Crystal record: AlPOTe3 (P1)

This crystal was built from AlPSSe3 (P1) by replacing S by O, then replacing Se by Te.

We optimised the atoms and lattice with plane-wave r2SCAN in our DFT code. We then ran the hybrid HSE06 (VASP) on the result. For comparison we relaxed it with PBEsol (our DFT code).

Computing times, on virtual CPUs of a shared AMD EPYC server
Method | k-points | One run
r2SCAN (our DFT code) | 5×5×5 | 97 s on 1 CPU
PBEsol (our DFT code) | 5×5×5 | 48 s on 1 CPU
r2SCAN+D3(BJ) (our DFT code) | 5×5×5 | 1.7 min on 2 CPUs
mBEEF (VASP) | 5×5×5 | not given
HSE06 (VASP) | 3×3×3 | not given
DD-r2SCANH (VASP) | 3×3×3 | not given
One run is the wall time to compute the 6-atom cell from scratch, at fixed geometry with those k-points, plus any analysis of its bands, orbitals and charges, which differs between methods. One run of DD-r2SCANH (VASP) leaves out the run for its permittivity.

Spin-orbit coupling is left out of the properties listed below, though the crystal holds Te. The formation energy's elemental references include orthorhombic P.

{"space_group": "P1 (No. 1)", "abc_angstrom": [5.856, 6.304, 6.312], "angles": [61.85, 66.04, 66.1], "sites": [["Al", "1a", 0.0255, 0.0347, 0.9882], ["P", "1a", 0.2203, 0.2575, 0.2115], ["O", "1a", 0.1245, 0.2505, 0.0163], ["Te", "1a", 0.8663, 0.1716, 0.6035], ["Te", "1a", 0.6003, 0.9009, 0.3169], ["Te", "1a", 0.3843, 0.6096, 0.1202]]}

Al has 1 O at 1.78 and 3 Te at 2.59 to 2.66 Å.

Band gap (eV): r2SCAN gives 0.97, HSE06 gives 1.42, PBEsol gives 0.38
Formation energy (eV/atom): r2SCAN gives −0.650, PBEsol gives −0.549
Volume per atom (Å³): r2SCAN gives 30.17, PBEsol gives 28.09
Bulk modulus (GPa): PBEsol gives 19
Harmonic-mean electron mass (m_e): r2SCAN gives 0.621, PBEsol gives 0.429
Harmonic-mean hole mass (m_e): PBEsol gives 0.65

In r2SCAN the gap is indirect; the valence edge is mainly Te p; the conduction edge is mainly Te p and P s.

At 0 K, r2SCAN finds no imaginary vibration at the zone centre, though the machine-learned potential MACE-MPA-0 finds a vibration that is very soft or unstable.